Relaxed structures: TiCo

In TiCo, one Co atom in 16 was replaced by Si, Pb or Bi. All runs used one cell of 32 atoms, in which the atoms and the lattice relaxed.

Si substituting for Co in TiCo (Pm-3m), 1 in 16, spin-polarized, relaxed in r2SCAN:
{"group": "Fm-3m", "cell": {"a": 11.978}, "sites": [["Co", "4a", 0, 0, 0], ["Co", "8c", 0.25, 0.25, 0.25], ["Co", "24d", 0, 0.25, 0.25], ["Co", "24e", 0, 0, 0.2525], ["Si", "4b", 0, 0, 0.5], ["Ti", "32f", 0.1245, 0.1245, 0.1245], ["Ti", "32f", 0.1272, 0.1272, 0.3728]]}

Si substituting for Co in TiCo (Pm-3m), 1 in 16, spin-polarized, relaxed in PBEsol (doubtful):
{"group": "Fm-3m", "cell": {"a": 11.792}, "sites": [["Co", "4a", 0, 0, 0], ["Co", "8c", 0.25, 0.25, 0.25], ["Co", "24d", 0, 0.25, 0.25], ["Co", "24e", 0, 0, 0.2575], ["Si", "4b", 0, 0, 0.5], ["Ti", "32f", 0.123, 0.123, 0.123], ["Ti", "32f", 0.1279, 0.1279, 0.3721]]}

Pb substituting for Co in TiCo (Pm-3m), 1 in 16, spin-polarized, relaxed in r2SCAN:
{"group": "Fm-3m", "cell": {"a": 12.098}, "sites": [["Co", "4a", 0, 0, 0], ["Co", "8c", 0.25, 0.25, 0.25], ["Co", "24d", 0, 0.25, 0.25], ["Co", "24e", 0, 0, 0.2485], ["Pb", "4b", 0, 0, 0.5], ["Ti", "32f", 0.1233, 0.1233, 0.1233], ["Ti", "32f", 0.1317, 0.1317, 0.3683]]}

Pb substituting for Co in TiCo (Pm-3m), 1 in 16, spin-polarized, relaxed in PBEsol:
{"group": "Fm-3m", "cell": {"a": 11.904}, "sites": [["Co", "4a", 0, 0, 0], ["Co", "8c", 0.25, 0.25, 0.25], ["Co", "24d", 0, 0.25, 0.25], ["Co", "24e", 0, 0, 0.2487], ["Pb", "4b", 0, 0, 0.5], ["Ti", "32f", 0.1227, 0.1227, 0.1227], ["Ti", "32f", 0.1328, 0.1328, 0.3672]]}

Bi substituting for Co in TiCo (Pm-3m), 1 in 16, spin-polarized, relaxed in r2SCAN:
{"group": "Fm-3m", "cell": {"a": 12.106}, "sites": [["Bi", "4b", 0, 0, 0.5], ["Co", "4a", 0, 0, 0], ["Co", "8c", 0.25, 0.25, 0.25], ["Co", "24d", 0, 0.25, 0.25], ["Co", "24e", 0, 0, 0.248], ["Ti", "32f", 0.1233, 0.1233, 0.1233], ["Ti", "32f", 0.1322, 0.1322, 0.3678]]}

Bi substituting for Co in TiCo (Pm-3m), 1 in 16, spin-polarized, relaxed in PBEsol:
{"group": "Fm-3m", "cell": {"a": 11.91}, "sites": [["Bi", "4b", 0, 0, 0.5], ["Co", "4a", 0, 0, 0], ["Co", "8c", 0.25, 0.25, 0.25], ["Co", "24d", 0, 0.25, 0.25], ["Co", "24e", 0, 0, 0.2492], ["Ti", "32f", 0.1222, 0.1222, 0.1222], ["Ti", "32f", 0.1334, 0.1334, 0.3666]]}
